Relaxed structures: Rb2MgI3Cl

In Rb2MgI3Cl, every Mg atom was replaced by Ca, Zn or Cd. Each began in the structure of Rb2MgI3Cl, and the atoms and the lattice relaxed within its symmetry.

Rb2MgI3Cl (Immm), relaxed in r2SCAN+D3(BJ) (our DFT code):
{"group": "Immm", "cell": {"a": 4.954, "b": 5.771, "c": 18.542}, "sites": [["Cl", "2b", 0, 0.5, 0.5], ["I", "2d", 0, 0.5, 0], ["I", "4i", 0, 0, 0.1604], ["Mg", "2a", 0, 0, 0], ["Rb", "4i", 0, 0, 0.3565]]}

Rb2MgI3Cl (Immm), relaxed in LDA (SIESTA):
{"group": "Immm", "cell": {"a": 4.906, "b": 5.64, "c": 17.979}, "sites": [["Cl", "2b", 0, 0.5, 0.5], ["I", "2d", 0, 0.5, 0], ["I", "4i", 0, 0, 0.1623], ["Mg", "2a", 0, 0, 0], ["Rb", "4i", 0, 0, 0.3582]]}

Rb2CaI3Cl (Immm), unstable to distortion according to a learned potential, relaxed in PBEsol (our DFT code):
{"group": "Immm", "cell": {"a": 5.268, "b": 6.013, "c": 18.663}, "sites": [["Ca", "2a", 0, 0, 0], ["Cl", "2b", 0, 0.5, 0.5], ["I", "2d", 0, 0.5, 0], ["I", "4i", 0, 0, 0.166], ["Rb", "4i", 0, 0, 0.3583]]}

Rb2CaI3Cl (Immm), unstable to distortion according to a learned potential, relaxed in LDA (SIESTA):
{"group": "Immm", "cell": {"a": 5.163, "b": 5.865, "c": 18.18}, "sites": [["Ca", "2a", 0, 0, 0], ["Cl", "2b", 0, 0.5, 0.5], ["I", "2d", 0, 0.5, 0], ["I", "4i", 0, 0, 0.1679], ["Rb", "4i", 0, 0, 0.3598]]}

Rb2ZnI3Cl (Immm), unstable to distortion according to a learned potential, relaxed in PBEsol (our DFT code):
{"group": "Immm", "cell": {"a": 5.052, "b": 5.622, "c": 17.951}, "sites": [["Cl", "2b", 0, 0.5, 0.5], ["I", "2d", 0, 0.5, 0], ["I", "4i", 0, 0, 0.1559], ["Rb", "4i", 0, 0, 0.3608], ["Zn", "2a", 0, 0, 0]]}

Rb2ZnI3Cl (Immm), unstable to distortion according to a learned potential, relaxed in LDA (SIESTA):
{"group": "Immm", "cell": {"a": 4.954, "b": 5.513, "c": 17.613}, "sites": [["Cl", "2b", 0, 0.5, 0.5], ["I", "2d", 0, 0.5, 0], ["I", "4i", 0, 0, 0.1592], ["Rb", "4i", 0, 0, 0.3603], ["Zn", "2a", 0, 0, 0]]}

Rb2CdI3Cl (Immm), unstable to distortion according to a learned potential, relaxed in r2SCAN (our DFT code):
{"group": "Immm", "cell": {"a": 5.314, "b": 5.89, "c": 18.467}, "sites": [["Cd", "2a", 0, 0, 0], ["Cl", "2b", 0, 0.5, 0.5], ["I", "2d", 0, 0.5, 0], ["I", "4i", 0, 0, 0.1616], ["Rb", "4i", 0, 0, 0.3618]]}

Rb2CdI3Cl (Immm), unstable to distortion according to a learned potential, relaxed in r2SCAN+D3(BJ) (our DFT code):
{"group": "Immm", "cell": {"a": 5.267, "b": 5.836, "c": 18.31}, "sites": [["Cd", "2a", 0, 0, 0], ["Cl", "2b", 0, 0.5, 0.5], ["I", "2d", 0, 0.5, 0], ["I", "4i", 0, 0, 0.1629], ["Rb", "4i", 0, 0, 0.3614]]}

Rb2CdI3Cl (Immm), unstable to distortion according to a learned potential, relaxed in LDA (SIESTA):
{"group": "Immm", "cell": {"a": 5.179, "b": 5.699, "c": 17.721}, "sites": [["Cd", "2a", 0, 0, 0], ["Cl", "2b", 0, 0.5, 0.5], ["I", "2d", 0, 0.5, 0], ["I", "4i", 0, 0, 0.1649], ["Rb", "4i", 0, 0, 0.3633]]}

Rb2CdI3Cl (Immm), held on the lattice of Rb2MgI3Cl, relaxed in r2SCAN (our DFT code):
{"group": "Immm", "cell": {"a": 4.995, "b": 5.827, "c": 18.72}, "sites": [["Cd", "2a", 0, 0, 0], ["Cl", "2b", 0, 0.5, 0.5], ["I", "2d", 0, 0.5, 0], ["I", "4i", 0, 0, 0.163], ["Rb", "4i", 0, 0, 0.3571]]}

Rb2CdI3Cl (Immm), held on the lattice of Rb2MgI3Cl, relaxed in PBEsol (our DFT code):
{"group": "Immm", "cell": {"a": 4.97, "b": 5.759, "c": 18.412}, "sites": [["Cd", "2a", 0, 0, 0], ["Cl", "2b", 0, 0.5, 0.5], ["I", "2d", 0, 0.5, 0], ["I", "4i", 0, 0, 0.1628], ["Rb", "4i", 0, 0, 0.3577]]}

Rb2CdI3Cl (Immm), held on the lattice of Rb2MgI3Cl, relaxed in LDA (SIESTA):
{"group": "Immm", "cell": {"a": 4.905, "b": 5.637, "c": 17.98}, "sites": [["Cd", "2a", 0, 0, 0], ["Cl", "2b", 0, 0.5, 0.5], ["I", "2d", 0, 0.5, 0], ["I", "4i", 0, 0, 0.1654], ["Rb", "4i", 0, 0, 0.3593]]}
